Relaxed structures: Na2InGaS4

In Na2InGaS4, every In atom was replaced by Al, Sc or Y. Each began in the structure of Na2InGaS4, and the atoms and the lattice relaxed within its symmetry.

Na2InGaS4 (I-4), relaxed in LDA (our DFT code):
{"group": "I-4", "cell": {"a": 6.322, "c": 9.323}, "sites": [["Ga", "2c", 0, 0.5, 0.25], ["In", "2b", 0, 0, 0.5], ["Na", "2a", 0, 0, 0], ["Na", "2d", 0, 0.5, 0.75], ["S", "8g", 0.2037, 0.2647, 0.3688]]}

Na2InGaS4 (I-4), relaxed in r2SCAN+D3(BJ) (our DFT code):
{"group": "I-4", "cell": {"a": 6.416, "c": 9.304}, "sites": [["Ga", "2c", 0, 0.5, 0.25], ["In", "2b", 0, 0, 0.5], ["Na", "2a", 0, 0, 0], ["Na", "2d", 0, 0.5, 0.75], ["S", "8g", 0.2016, 0.2653, 0.3693]]}

Na2InGaS4 (I-4), relaxed in MS-PBEl (VASP):
{"group": "I-4", "cell": {"a": 6.38, "c": 10.111}, "sites": [["Ga", "2c", 0, 0.5, 0.25], ["In", "2b", 0, 0, 0.5], ["Na", "2a", 0, 0, 0], ["Na", "2d", 0, 0.5, 0.75], ["S", "8g", 0.197, 0.2647, 0.3689]]}

Na2AlGaS4 (I-4), relaxed in r2SCAN (our DFT code):
{"group": "I-4", "cell": {"a": 6.306, "c": 9.1}, "sites": [["Al", "2b", 0, 0, 0.5], ["Ga", "2c", 0, 0.5, 0.25], ["Na", "2a", 0, 0, 0], ["Na", "2d", 0, 0.5, 0.75], ["S", "8g", 0.1852, 0.2494, 0.3772]]}

Na2AlGaS4 (I-4), relaxed in PBEsol (VASP):
{"group": "I-4", "cell": {"a": 6.325, "c": 8.917}, "sites": [["Al", "2b", 0, 0, 0.5], ["Ga", "2c", 0, 0.5, 0.25], ["Na", "2a", 0, 0, 0], ["Na", "2d", 0, 0.5, 0.75], ["S", "8g", 0.1863, 0.25, 0.3775]]}

Na2AlGaS4 (I-4), relaxed in LDA (our DFT code):
{"group": "I-4", "cell": {"a": 6.247, "c": 8.788}, "sites": [["Al", "2b", 0, 0, 0.5], ["Ga", "2c", 0, 0.5, 0.25], ["Na", "2a", 0, 0, 0], ["Na", "2d", 0, 0.5, 0.75], ["S", "8g", 0.1899, 0.2503, 0.3776]]}

Na2AlGaS4 (I-4), relaxed in r2SCAN+D3(BJ) (our DFT code):
{"group": "I-4", "cell": {"a": 6.307, "c": 8.862}, "sites": [["Al", "2b", 0, 0, 0.5], ["Ga", "2c", 0, 0.5, 0.25], ["Na", "2a", 0, 0, 0], ["Na", "2d", 0, 0.5, 0.75], ["S", "8g", 0.1872, 0.2495, 0.3774]]}

Na2AlGaS4 (I-4), relaxed in MS-PBEl (VASP):
{"group": "I-4", "cell": {"a": 6.298, "c": 9.439}, "sites": [["Al", "2b", 0, 0, 0.5], ["Ga", "2c", 0, 0.5, 0.25], ["Na", "2a", 0, 0, 0], ["Na", "2d", 0, 0.5, 0.75], ["S", "8g", 0.1832, 0.249, 0.3772]]}

Na2ScGaS4 (I-4), relaxed in PBEsol (VASP) (doubtful: two programs disagree under PBEsol):
{"group": "I-4", "cell": {"a": 6.402, "c": 9.476}, "sites": [["Ga", "2c", 0, 0.5, 0.25], ["Na", "2a", 0, 0, 0], ["Na", "2d", 0, 0.5, 0.75], ["S", "8g", 0.1954, 0.266, 0.374], ["Sc", "2b", 0, 0, 0.5]]}

Na2ScGaS4 (I-4), relaxed in LDA (our DFT code):
{"group": "I-4", "cell": {"a": 6.328, "c": 9.283}, "sites": [["Ga", "2c", 0, 0.5, 0.25], ["Na", "2a", 0, 0, 0], ["Na", "2d", 0, 0.5, 0.75], ["S", "8g", 0.1991, 0.266, 0.3743], ["Sc", "2b", 0, 0, 0.5]]}

Na2ScGaS4 (I-4), relaxed in r2SCAN+D3(BJ) (our DFT code):
{"group": "I-4", "cell": {"a": 6.417, "c": 9.313}, "sites": [["Ga", "2c", 0, 0.5, 0.25], ["Na", "2a", 0, 0, 0], ["Na", "2d", 0, 0.5, 0.75], ["S", "8g", 0.1979, 0.2667, 0.3737], ["Sc", "2b", 0, 0, 0.5]]}

Na2ScGaS4 (I-4), relaxed in MS-PBEl (VASP):
{"group": "I-4", "cell": {"a": 6.362, "c": 10.222}, "sites": [["Ga", "2c", 0, 0.5, 0.25], ["Na", "2a", 0, 0, 0], ["Na", "2d", 0, 0.5, 0.75], ["S", "8g", 0.1932, 0.266, 0.3719], ["Sc", "2b", 0, 0, 0.5]]}

Na2YGaS4 (I-4), relaxed in PBEsol (VASP) (doubtful: two programs disagree under PBEsol):
{"group": "I-4", "cell": {"a": 6.543, "c": 9.487}, "sites": [["Ga", "2c", 0, 0.5, 0.25], ["Na", "2a", 0, 0, 0], ["Na", "2d", 0, 0.5, 0.75], ["S", "8g", 0.2066, 0.2772, 0.3683], ["Y", "2b", 0, 0, 0.5]]}

Na2YGaS4 (I-4), relaxed in r2SCAN+D3(BJ) (our DFT code) (doubtful: it relaxed to a cell whose proportions differ from the given one's by over 8%):
{"group": "I-4", "cell": {"a": 6.604, "c": 9.116}, "sites": [["Ga", "2c", 0, 0.5, 0.25], ["Na", "2a", 0, 0, 0], ["Na", "2d", 0, 0.5, 0.75], ["S", "8g", 0.2098, 0.2789, 0.3682], ["Y", "2b", 0, 0, 0.5]]}
